Crystal record: Ga4NP2Sb (Pm)

The starting structure is that of GaP (F-43m), with 1/4 of the P replaced by Sb and 1/4 of the P replaced by N in one ordered arrangement.

Structure relaxed by r2SCAN in the program VASP. Relaxed separately: PBEsol (VASP) and the machine-learned potential PET-MAD-S 1.6.

Computing times, on virtual CPUs of a shared Intel Xeon server
Method | k-points | One run
r2SCAN (VASP) | 6×11×6 | 3.1 min on 8 CPUs
PBEsol (VASP) | 6×11×6 | 3.6 min on 4 CPUs
HSE06 (VASP) | 6×10×6 | 87 min on 16 CPUs
PET-MAD-S 1.6 | n/a | under 1 s on 1 CPU
One run is the wall time to compute the 8-atom cell from scratch, at fixed geometry with those k-points, plus any analysis of its bands, orbitals and charges, which differs between methods. HSE06 (VASP) takes its exact exchange from every second k-point along each axis.

The formation energy's elemental references include orthorhombic P. The density of states is a broadened average over interpolated bands, and can be 20% or more from the value at the Fermi level itself.

data_Ga4NP2Sb
_symmetry_space_group_name_H-M 'Pm'
_symmetry_Int_Tables_number 6
_cell_length_a 6.63
_cell_length_b 3.778
_cell_length_c 6.696
_cell_angle_alpha 90
_cell_angle_beta 109.72
_cell_angle_gamma 90
loop_
_atom_site_label
_atom_site_fract_x
_atom_site_fract_y
_atom_site_fract_z
N1 0.6277 0 0.8739
P1 0.1279 0 0.374
P2 0.124 0.5 0.8746
Ga1 0.9647 0 0.983
Ga2 0.5154 0.5 0.9582
Ga3 0.4998 0 0.5585
Ga4 0.0201 0.5 0.51
Sb1 0.6205 0.5 0.3679

Property | r2SCAN | PBEsol | PET-MAD-S 1.6
Formation energy (eV/atom) | −0.182 | −0.116 | −0.187
Volume per atom (Å³) | 19.73 | 19.51 | 19.70
Bulk modulus (GPa) | n/a | n/a | 78
Density of states at E_F (states/eV per atom) | 0.13 | 0.17 | n/a

It has no band gap in r2SCAN. It has none in HSE06 either.

At 0 K, PET-MAD-S 1.6 finds no imaginary vibration in a supercell of 64 atoms.